Relaxed structures from a DFT study of Si on W's site in WO3 (P21/c)

They can include metastable forms and reference structures, such as a clean host or a free molecule. Learned potentials proposed many of the starting structures, and made any amorphous part.

A periodic cell (48 O, 1 Si and 15 W atoms, charge -2), relaxed in DD-RSH-CAM:
64
Lattice="0 -10.3897 0 10.5708 0 0.0118 5.0934 -5.1948 7.7434" pbc="T T T"
O 4.016 -6.634 0.032
O 9.203 -6.638 0.032
O 3.894 -1.43 0.014
O 9.349 -1.412 0.019
O 6.574 -3.806 0.097
Si 1.267 -9.213 1.526
W 6.547 -9.142 1.648
W 1.27 -3.943 1.648
O 5.194 -10.309 1.742
O 10.535 -5.197 1.742
O 2.513 -10.376 1.831
O 7.893 -10.329 1.767
O 10.585 -10.331 1.84
O 2.595 -5.226 1.757
W 6.547 -3.991 1.821
O 2.523 -7.924 1.907
O 10.625 -7.882 1.915
O 5.201 -5.164 1.962
O 7.914 -5.179 1.975
O 7.903 -7.785 2.083
O 5.262 -7.738 2.072
O 2.602 -2.642 2.102
O 10.591 -2.584 2.082
O 5.225 -2.478 2.073
O 7.954 -2.501 2.068
W 3.82 -11.667 2.182
W 9.292 -11.659 2.185
W 3.776 -6.678 2.155
W 9.319 -6.669 2.161
O 6.493 -9.294 3.828
O 11.776 -4.12 3.846
O 9.219 -11.453 3.913
O 3.875 -11.443 3.908
O 11.776 -9.176 3.935
O 3.7 -6.469 3.876
O 9.379 -6.446 3.882
O 6.507 -3.925 3.959
W 6.458 -8.988 5.527
W 11.741 -3.798 5.541
O 10.242 -13.163 5.643
O 12.92 -12.85 5.624
W 11.745 -9.015 5.615
O 4.963 -7.977 5.639
O 7.641 -7.661 5.608
W 6.464 -14.177 5.719
O 4.933 -13.136 5.727
O 7.656 -12.822 5.756
O 10.225 -7.994 5.798
O 12.915 -7.659 5.822
O 5.265 -5.38 5.805
O 7.933 -5.108 5.825
O 7.915 -10.258 5.938
O 13.183 -10.279 5.949
O 10.602 -10.571 5.966
O 5.302 -10.54 5.975
O 10.596 -5.35 5.99
O 13.182 -5.065 5.95
W 9.129 -11.593 6.059
W 14.427 -11.599 6.062
W 9.153 -6.415 6.055
W 14.395 -6.407 6.051
O 6.402 -14.257 7.653
O 11.68 -14.055 7.682
O 6.417 -8.878 7.68

A periodic cell (48 O, 1 Si and 15 W atoms, charge -1, net moment 1 μB), relaxed in DD-RSH-CAM:
64
Lattice="0 -10.3897 0 10.5708 0 0.0118 5.0934 -5.1948 7.7434" pbc="T T T"
O 9.203 -6.677 0.026
O 3.85 -1.415 0.017
O 9.327 -1.422 0.041
O 3.972 -6.669 0.054
O 6.614 -3.761 0.137
Si 1.316 -9.181 1.485
O 5.229 -10.367 1.735
W 6.553 -9.176 1.654
O 10.476 -5.188 1.737
W 1.256 -3.973 1.651
O 7.923 -10.363 1.757
O 2.547 -10.313 1.806
O 10.646 -10.304 1.805
O 2.508 -5.312 1.761
O 10.666 -7.883 1.89
W 6.752 -3.818 1.863
O 2.469 -7.966 1.975
O 5.183 -5.153 1.96
O 7.899 -5.191 1.975
O 5.196 -7.81 2.073
O 7.896 -7.803 2.083
O 2.545 -2.634 2.084
O 10.526 -2.587 2.081
O 5.177 -2.515 2.072
O 7.925 -2.494 2.124
W 3.819 -11.689 2.172
W 9.405 -11.555 2.174
W 9.331 -6.697 2.151
W 4.023 -6.435 2.172
O 6.487 -9.313 3.818
O 11.753 -4.131 3.835
O 3.845 -11.447 3.891
O 9.277 -11.389 3.89
O 9.391 -6.478 3.865
O 3.776 -6.386 3.885
O 6.468 -3.968 3.917
O 11.707 -9.239 3.97
W 6.448 -8.998 5.518
W 11.727 -3.805 5.532
O 10.242 -13.151 5.64
O 12.916 -12.87 5.613
W 11.727 -9.011 5.635
O 4.966 -7.976 5.64
O 7.643 -7.688 5.601
W 6.448 -14.169 5.691
O 4.935 -13.136 5.686
O 7.662 -12.84 5.692
O 10.223 -7.985 5.83
O 12.927 -7.674 5.784
O 5.251 -5.378 5.847
O 7.913 -5.127 5.78
O 7.891 -10.286 5.947
O 5.277 -10.545 5.97
O 13.161 -10.296 5.973
O 10.571 -5.343 5.998
O 13.161 -5.082 5.957
W 9.121 -11.598 6.085
W 14.405 -11.6 6.059
O 10.573 -10.563 6.051
W 9.131 -6.412 6.057
W 14.388 -6.407 6.062
O 6.419 -14.237 7.607
O 11.679 -14.064 7.697
O 6.401 -8.9 7.692

A periodic cell (48 O, 1 Si and 15 W atoms, charge +2), relaxed in DD-RSH-CAM:
64
Lattice="0 -10.3897 0 10.5708 0 0.0118 5.0934 -5.1948 7.7434" pbc="T T T"
O 4.042 -1.538 0.035
O 9.319 -1.376 0.039
O 9.281 -6.648 0.086
O 10.217 -8.723 1.077
O 10.901 -9.838 1.517
W 6.582 -9.187 1.647
W 6.401 -3.981 1.623
O 5.111 -5.168 1.702
O 7.81 -5.162 1.708
W 1.254 -3.962 1.651
O 5.309 -10.412 1.778
O 8.047 -10.332 1.812
O 2.524 -5.298 1.784
O 10.438 -5.087 1.806
O 2.695 -10.477 1.857
O 2.485 -7.954 1.934
O 5.215 -7.795 1.943
O 10.743 -2.374 1.962
O 10.407 -7.82 2.105
O 7.813 -7.723 2.102
W 3.811 -6.665 2.101
O 2.764 -2.739 2.097
O 7.995 -2.676 2.073
O 5.436 -2.51 2.103
W 9.173 -1.431 2.142
W 3.925 -11.798 2.241
W 9.048 -6.436 2.205
Si 1.717 -9.309 2.301
O 6.498 -4.175 3.722
O 9.293 -11.51 3.838
O 6.485 -9.242 3.809
O 3.855 -6.457 3.808
O 11.778 -4.048 3.815
O 3.958 -11.574 3.942
O 11.935 -9.369 3.873
O 9.117 -6.198 3.907
W 6.521 -3.834 5.399
O 7.763 -12.957 5.526
W 6.486 -9.014 5.516
W 11.793 -3.814 5.522
W 11.742 -8.97 5.645
O 10.333 -7.897 5.569
O 7.713 -7.697 5.648
O 10.367 -13.104 5.674
O 13.071 -12.955 5.665
O 5.023 -7.928 5.673
O 13.002 -7.745 5.722
O 5.151 -13.158 5.788
O 7.875 -10.344 5.837
O 5.292 -5.298 5.906
O 13.156 -5.19 5.852
W 9.152 -11.611 6.005
O 5.28 -10.513 5.951
O 10.558 -10.496 5.965
O 13.169 -10.347 6.009
O 10.51 -5.298 5.953
W 14.427 -11.598 6.122
W 9.101 -6.38 6.1
W 14.475 -6.402 6.06
O 7.806 -5.084 6.118
O 11.763 -14.17 7.688
O 9.002 -11.885 7.703
O 6.449 -8.947 7.69
O 11.616 -8.864 7.654

A periodic cell (48 O and 16 W atoms), relaxed in HSE06:
64
Lattice="0 -10.3897 0 10.5708 0 0.0118 5.0934 -5.1948 7.7434" pbc="T T T"
O 3.924 -6.762 0.05
O 3.954 -1.597 0.044
O 9.234 -6.785 0.055
O 9.227 -1.568 0.061
O 2.502 -10.482 1.748
O 5.104 -10.245 1.682
O 10.385 -10.24 1.704
W 6.532 -9.162 1.668
W 1.206 -9.119 1.668
O 7.77 -5.281 1.745
O 5.081 -5.037 1.7
O 10.374 -5.04 1.689
W 1.24 -3.967 1.659
W 6.486 -3.928 1.67
O 7.798 -10.489 1.792
O 2.494 -5.304 1.78
O 5.423 -7.62 2.094
O 10.691 -7.611 2.142
O 5.422 -2.41 2.138
O 10.724 -2.422 2.11
W 9.197 -11.774 2.222
W 3.868 -11.737 2.21
O 2.728 -7.928 2.191
O 8.007 -7.91 2.202
W 3.905 -6.576 2.214
W 9.153 -6.535 2.216
O 2.737 -2.731 2.185
O 8.023 -2.731 2.182
O 6.445 -9.365 3.831
O 11.762 -9.389 3.846
O 6.474 -4.189 3.838
O 11.735 -4.173 3.839
O 3.892 -11.386 3.913
O 9.226 -11.434 3.929
O 3.939 -6.233 3.923
O 9.177 -6.175 3.917
W 6.461 -9.018 5.536
W 11.725 -8.998 5.542
W 6.445 -3.802 5.535
W 11.753 -3.824 5.544
O 4.948 -13.17 5.601
O 7.645 -12.856 5.569
O 12.93 -12.857 5.57
O 4.944 -7.989 5.644
O 10.221 -7.974 5.587
O 7.63 -7.653 5.566
O 12.921 -7.663 5.589
O 10.243 -13.178 5.657
O 5.303 -10.564 6.046
O 7.902 -10.279 5.969
O 13.181 -10.275 6.034
O 7.893 -5.076 6.03
O 13.187 -5.092 5.984
W 9.137 -11.62 6.089
W 14.4 -11.604 6.097
O 10.588 -10.555 6.068
W 9.118 -6.409 6.09
W 14.425 -6.429 6.098
O 5.304 -5.364 6.055
O 10.588 -5.368 6.055
O 6.41 -13.986 7.708
O 11.749 -14.031 7.705
O 6.453 -8.831 7.696
O 11.677 -8.791 7.706

A periodic cell (48 O and 16 W atoms), relaxed in DD-RSH-CAM:
64
Lattice="0 -10.3897 0 10.5708 0 0.0118 5.0934 -5.1948 7.7434" pbc="T T T"
O 3.943 -6.692 0.041
O 9.232 -6.693 0.041
O 3.947 -1.497 0.041
O 9.221 -1.501 0.043
O 5.149 -10.276 1.743
O 10.43 -10.275 1.743
W 6.552 -9.181 1.668
W 1.185 -9.088 1.669
O 5.143 -5.081 1.74
O 10.438 -5.086 1.748
W 1.268 -3.987 1.663
W 6.469 -3.893 1.675
O 2.536 -10.416 1.806
O 7.839 -10.445 1.827
O 2.557 -5.25 1.823
O 7.822 -5.223 1.816
O 2.695 -7.867 2.134
O 7.973 -7.864 2.13
O 5.388 -7.659 2.057
O 10.646 -7.636 2.076
O 2.681 -2.667 2.125
O 7.977 -2.673 2.14
O 10.667 -2.469 2.061
O 5.357 -2.445 2.075
W 9.212 -11.783 2.211
W 3.831 -11.697 2.2
W 3.928 -6.587 2.207
W 9.12 -6.506 2.207
O 6.458 -9.29 3.838
O 11.736 -9.299 3.845
O 6.459 -4.107 3.844
O 11.741 -4.096 3.844
O 9.233 -11.493 3.912
O 3.888 -11.448 3.905
O 3.952 -6.298 3.906
O 9.175 -6.259 3.911
W 6.473 -9.013 5.54
W 11.737 -8.993 5.543
W 6.449 -3.797 5.54
W 11.756 -3.818 5.546
O 4.997 -13.113 5.644
O 7.69 -12.909 5.627
O 12.973 -12.903 5.631
O 7.691 -7.713 5.625
O 12.976 -7.712 5.618
O 10.292 -13.126 5.691
O 5.009 -7.93 5.685
O 10.283 -7.921 5.66
O 7.851 -10.339 5.921
O 13.136 -5.142 5.924
O 5.244 -10.505 5.993
O 10.533 -10.502 6.015
O 13.125 -10.32 5.966
O 5.246 -5.303 6.016
O 10.53 -5.312 6.001
O 7.84 -5.132 5.96
W 9.134 -11.614 6.083
W 14.399 -11.595 6.087
W 9.114 -6.401 6.085
W 14.421 -6.418 6.087
O 11.74 -14.102 7.709
O 6.408 -14.042 7.71
O 6.455 -8.91 7.704
O 11.694 -8.85 7.717
